Relaxed structures: CdHg2S3

In CdHg2S3, one Hg atom in 8 (site 1 of 2) was replaced by Ag, In or Sb. All runs used one cell of 24 atoms, in which the atoms and the lattice relaxed.

Ag substituting for Hg (site 1 of 2) in CdHg2S3 (P3m1), 1 in 8, spin-polarized, relaxed in PBEsol (VASP):
{"group": "P3m1", "cell": {"a": 8.259, "c": 10.123}, "sites": [["Ag", "1a", 0, 0, 0.0035], ["Cd", "1c", "2/3", "1/3", 0.3326], ["Cd", "3d", 0.167, 0.3339, 0.3311], ["Hg", "1b", "1/3", "2/3", 0.6669], ["Hg", "3d", 0.006, 0.503, 0.0036], ["Hg", "3d", 0.327, 0.1635, 0.6656], ["S", "1a", 0, 0, 0.758], ["S", "1b", "1/3", "2/3", 0.4147], ["S", "1c", "2/3", "1/3", 0.0825], ["S", "3d", 0.1626, 0.3252, 0.0821], ["S", "3d", 0.3331, 0.1665, 0.414], ["S", "3d", 0.5007, 0.0015, 0.7509]]}

In substituting for Hg (site 1 of 2) in CdHg2S3 (P3m1), 1 in 8, relaxed in PBEsol (VASP):
{"group": "P3m1", "cell": {"a": 8.336, "c": 10.192}, "sites": [["Cd", "1c", "2/3", "1/3", 0.3409], ["Cd", "3d", 0.1651, 0.3302, 0.3351], ["Hg", "1b", "1/3", "2/3", 0.6573], ["Hg", "3d", 0.3376, 0.1688, 0.6681], ["Hg", "3d", 0.5039, 0.0077, 0.9968], ["In", "1a", 0, 0, 0.0016], ["S", "1a", 0, 0, 0.7566], ["S", "1b", "1/3", "2/3", 0.4064], ["S", "1c", "2/3", "1/3", 0.0913], ["S", "3d", 0.0037, 0.5018, 0.7488], ["S", "3d", 0.164, 0.3281, 0.0832], ["S", "3d", 0.332, 0.166, 0.4166]]}

Sb substituting for Hg (site 1 of 2) in CdHg2S3 (P3m1), 1 in 8, relaxed in PBEsol (VASP):
{"group": "P3m1", "cell": {"a": 8.361, "c": 10.293}, "sites": [["Cd", "1c", "2/3", "1/3", 0.3388], ["Cd", "3d", 0.1667, 0.3334, 0.3393], ["Hg", "1b", "1/3", "2/3", 0.6636], ["Hg", "3d", 0.3407, 0.1703, 0.6638], ["Hg", "3d", 0.5056, 0.0112, 0.9937], ["S", "1a", 0, 0, 0.7417], ["S", "1b", "1/3", "2/3", 0.4135], ["S", "1c", "2/3", "1/3", 0.0919], ["S", "3d", 0.0017, 0.5009, 0.7489], ["S", "3d", 0.1722, 0.3443, 0.0894], ["S", "3d", 0.3331, 0.1666, 0.4147], ["Sb", "1a", 0, 0, 0.0014]]}
